Relaxed structures: Pd5HgAs

In Pd5HgAs, one Pd atom in 20 (12-fold site) was replaced by Co, Ni or Cu. All runs used one cell of 28 atoms, in which the atoms and the lattice relaxed.

Pd5HgAs (P4/mmm), relaxed in r2SCAN+rVV10:
{"group": "P4/mmm", "cell": {"a": 3.998, "c": 7.037}, "sites": [["As", "1b", 0, 0, 0.5], ["Hg", "1c", 0.5, 0.5, 0], ["Pd", "1a", 0, 0, 0], ["Pd", "4i", 0, 0.5, 0.2916]]}

Pd5HgAs (P4/mmm), relaxed in HISS:
{"group": "P4/mmm", "cell": {"a": 3.999, "c": 7.074}, "sites": [["As", "1b", 0, 0, 0.5], ["Hg", "1c", 0.5, 0.5, 0], ["Pd", "1a", 0, 0, 0], ["Pd", "4i", 0, 0.5, 0.2956]]}

Pd5HgAs (P4/mmm), relaxed in HSE06:
{"group": "P4/mmm", "cell": {"a": 4.008, "c": 7.082}, "sites": [["As", "1b", 0, 0, 0.5], ["Hg", "1c", 0.5, 0.5, 0], ["Pd", "1a", 0, 0, 0], ["Pd", "4i", 0, 0.5, 0.2947]]}

Co substituting for Pd (12-fold site) in Pd5HgAs (P4/mmm), 1 in 20, spin-polarized, relaxed in r2SCAN:
{"group": "I4/mmm", "cell": {"a": 8.052, "c": 14.029}, "sites": [["As", "4d", 0, 0.5, 0.25], ["As", "4e", 0, 0, 0.2489], ["Co", "2a", 0, 0, 0], ["Hg", "8h", 0.248, 0.248, 0.5], ["Pd", "2b", 0, 0, 0.5], ["Pd", "4c", 0, 0.5, 0], ["Pd", "16n", 0, 0.2477, 0.1425], ["Pd", "16n", 0, 0.2504, 0.3528]]}

Co substituting for Pd (12-fold site) in Pd5HgAs (P4/mmm), 1 in 20, spin-polarized, relaxed in PBEsol:
{"group": "I4/mmm", "cell": {"a": 7.977, "c": 13.914}, "sites": [["As", "4d", 0, 0.5, 0.25], ["As", "4e", 0, 0, 0.2496], ["Co", "2a", 0, 0, 0], ["Hg", "8h", 0.2498, 0.2498, 0.5], ["Pd", "2b", 0, 0, 0.5], ["Pd", "4c", 0, 0.5, 0], ["Pd", "16n", 0, 0.2477, 0.143], ["Pd", "16n", 0, 0.2504, 0.3538]]}

Co substituting for Pd (12-fold site) in Pd5HgAs (P4/mmm), 1 in 20, spin-polarized, relaxed in r2SCAN+rVV10:
{"group": "I4/mmm", "cell": {"a": 8.015, "c": 13.957}, "sites": [["As", "4d", 0, 0.5, 0.25], ["As", "4e", 0, 0, 0.249], ["Co", "2a", 0, 0, 0], ["Hg", "8h", 0.2482, 0.2482, 0.5], ["Pd", "2b", 0, 0, 0.5], ["Pd", "4c", 0, 0.5, 0], ["Pd", "16n", 0, 0.2478, 0.1424], ["Pd", "16n", 0, 0.2504, 0.3532]]}

Ni substituting for Pd (12-fold site) in Pd5HgAs (P4/mmm), 1 in 20, relaxed in r2SCAN:
{"group": "I4/mmm", "cell": {"a": 8.014, "c": 14.096}, "sites": [["As", "4d", 0, 0.5, 0.25], ["As", "4e", 0, 0, 0.2506], ["Hg", "8h", 0.2469, 0.2469, 0], ["Ni", "2a", 0, 0, 0], ["Pd", "2b", 0, 0, 0.5], ["Pd", "4c", 0, 0.5, 0], ["Pd", "16n", 0, 0.2473, 0.1445], ["Pd", "16n", 0, 0.2508, 0.3543]]}

Ni substituting for Pd (12-fold site) in Pd5HgAs (P4/mmm), 1 in 20, relaxed in PBEsol:
{"group": "I4/mmm", "cell": {"a": 7.96, "c": 13.933}, "sites": [["As", "4d", 0, 0.5, 0.25], ["As", "4e", 0, 0, 0.2506], ["Hg", "8h", 0.2472, 0.2472, 0], ["Ni", "2a", 0, 0, 0], ["Pd", "2b", 0, 0, 0.5], ["Pd", "4c", 0, 0.5, 0], ["Pd", "16n", 0, 0.2476, 0.1442], ["Pd", "16n", 0, 0.2507, 0.3547]]}

Ni substituting for Pd (12-fold site) in Pd5HgAs (P4/mmm), 1 in 20, relaxed in r2SCAN+rVV10:
{"group": "I4/mmm", "cell": {"a": 7.979, "c": 14.02}, "sites": [["As", "4d", 0, 0.5, 0.25], ["As", "4e", 0, 0, 0.2507], ["Hg", "8h", 0.2469, 0.2469, 0], ["Ni", "2a", 0, 0, 0], ["Pd", "2b", 0, 0, 0.5], ["Pd", "4c", 0, 0.5, 0], ["Pd", "16n", 0, 0.2473, 0.1443], ["Pd", "16n", 0, 0.2507, 0.3545]]}

Cu substituting for Pd (12-fold site) in Pd5HgAs (P4/mmm), 1 in 20, relaxed in r2SCAN:
{"group": "I4/mmm", "cell": {"a": 8.036, "c": 14.064}, "sites": [["As", "4d", 0, 0.5, 0.25], ["As", "4e", 0, 0, 0.2502], ["Cu", "2a", 0, 0, 0], ["Hg", "8h", 0.2498, 0.2498, 0], ["Pd", "2b", 0, 0, 0.5], ["Pd", "4c", 0, 0.5, 0], ["Pd", "16n", 0, 0.2474, 0.1437], ["Pd", "16n", 0, 0.2509, 0.3536]]}

Cu substituting for Pd (12-fold site) in Pd5HgAs (P4/mmm), 1 in 20, relaxed in PBEsol:
{"group": "I4/mmm", "cell": {"a": 7.981, "c": 13.901}, "sites": [["As", "4d", 0, 0.5, 0.25], ["As", "4e", 0, 0, 0.2501], ["Cu", "2a", 0, 0, 0], ["Hg", "8h", 0.2497, 0.2497, 0], ["Pd", "2b", 0, 0, 0.5], ["Pd", "4c", 0, 0.5, 0], ["Pd", "16n", 0, 0.2479, 0.1435], ["Pd", "16n", 0, 0.2507, 0.3541]]}

Cu substituting for Pd (12-fold site) in Pd5HgAs (P4/mmm), 1 in 20, relaxed in r2SCAN+rVV10:
{"group": "I4/mmm", "cell": {"a": 8.0, "c": 13.986}, "sites": [["As", "4d", 0, 0.5, 0.25], ["As", "4e", 0, 0, 0.2503], ["Cu", "2a", 0, 0, 0], ["Hg", "8h", 0.2497, 0.2497, 0], ["Pd", "2b", 0, 0, 0.5], ["Pd", "4c", 0, 0.5, 0], ["Pd", "16n", 0, 0.2475, 0.1435], ["Pd", "16n", 0, 0.2508, 0.3539]]}

Cu substituting for Pd (12-fold site) in Pd5HgAs (P4/mmm), 1 in 20, relaxed in HISS:
{"group": "I4/mmm", "cell": {"a": 7.999, "c": 14.091}, "sites": [["As", "4d", 0, 0.5, 0.25], ["As", "4e", 0, 0, 0.25], ["Cu", "2a", 0, 0, 0], ["Hg", "8h", 0.2492, 0.2492, 0.5], ["Pd", "2b", 0, 0, 0.5], ["Pd", "4c", 0, 0.5, 0], ["Pd", "16n", 0, 0.2476, 0.1453], ["Pd", "16n", 0, 0.2509, 0.3516]]}

Cu substituting for Pd (12-fold site) in Pd5HgAs (P4/mmm), 1 in 20, relaxed in HSE06:
{"group": "I4/mmm", "cell": {"a": 8.019, "c": 14.094}, "sites": [["As", "4d", 0, 0.5, 0.25], ["As", "4e", 0, 0, 0.25], ["Cu", "2a", 0, 0, 0], ["Hg", "8h", 0.2494, 0.2494, 0.5], ["Pd", "2b", 0, 0, 0.5], ["Pd", "4c", 0, 0.5, 0], ["Pd", "16n", 0, 0.2478, 0.145], ["Pd", "16n", 0, 0.2508, 0.3521]]}
